HgFeRh4Al2 (P4/mmm)

HgFeRh4Al2 was modelled from MgFeRh4Al2 (P4/mmm) by replacing Mg by Hg.

Method
Our DFT code relaxed the cell in r2SCAN, with our DFT code's soft PAW datasets, plane waves to 500 eV, Gaussian smearing of 0.1 eV. A copy was also relaxed with the hybrid HSE06 (our DFT code) and PBEsol (our DFT code).

Computing times, on virtual CPUs of a shared AMD EPYC server
Method | k-points | One run
r2SCAN (our DFT code) | 8×8×6 | 98 s on 1 CPU
r2SCAN (VASP) | 8×8×6 | not given
PBEsol (our DFT code) | 8×8×6 | 80 s on 1 CPU
r2SCAN+SOC (VASP) | 8×8×6 | not given
r2SCAN+rVV10 (our DFT code) | 8×8×6 | 60 s on 1 CPU
HSE06 (our DFT code) | 7×7×5 | 51 s on 8 CPUs
PBEsol+DMFT (w2dynamics) | 10×10×6 | not given
One run is the wall time to compute the 8-atom cell from scratch, at fixed geometry with those k-points, plus any analysis of its bands, orbitals and charges, which differs between methods. DMFT's k-points and times are for primitive cells, which can have fewer atoms, and one run covers its bands and all the iterations of its loop.

HSE06 tends to make a metal's bands too wide and its moments too large, so a GGA is often nearer to measurement. The density of states is a broadened average over interpolated bands, and can be 20% or more from the value at the Fermi level itself. Bulk HgFeRh4Al2 was computed with parallel spins. At its relaxed geometry under PBEsol, the lower of two antiparallel starts ends about 40 meV per magnetic atom higher, and no other order was tried.

Structure
data_HgFeRh4Al2
_symmetry_space_group_name_H-M 'P4/mmm'
_symmetry_Int_Tables_number 123
_cell_length_a 4.277
_cell_length_b 4.277
_cell_length_c 6.216
_cell_angle_alpha 90
_cell_angle_beta 90
_cell_angle_gamma 90
loop_
_atom_site_label
_atom_site_fract_x
_atom_site_fract_y
_atom_site_fract_z
Hg1 0 0 0
Al1 0 0 0.5
Al2 0.5 0.5 0
Fe1 0.5 0.5 0.5
Rh1 0 0.5 0.2667

Stability
At 0 K, PBEsol finds no imaginary vibration at the zone centre.

Properties
Property | Method and value
Formation energy (eV/atom) | r2SCAN gives −0.562, HSE06 gives −0.777, PBEsol gives −0.480
Spin moment per atom (μB) | r2SCAN gives 0.57, HSE06 gives 0.59, PBEsol gives 0.55
Volume per atom (Å³) | r2SCAN gives 14.22, HSE06 gives 14.16, PBEsol gives 14.02
Bulk modulus (GPa) | r2SCAN gives 202, HSE06 gives 202, PBEsol gives 207
Density of states at E_F (states/eV per atom) | r2SCAN gives 0.21, HSE06 gives 0.16, PBEsol gives 0.28
Shear modulus (GPa) | r2SCAN gives 84, HSE06 gives 90, PBEsol gives 80

It has no band gap in r2SCAN. It has none in HSE06 either. Dynamical mean-field theory (PBEsol+DMFT in w2dynamics; U = 6.6 eV and J = 0.82 eV on Fe d; U = 4.5 eV and J = 0.67 eV on Rh d) describes the paramagnet at 600 K. Such results depend on U and J. The paramagnet is a bad metal, in which d electrons of Fe scatter too strongly to form quasiparticles, so it has no mass enhancement. It has unscreened d moments of up to 3.0 μB.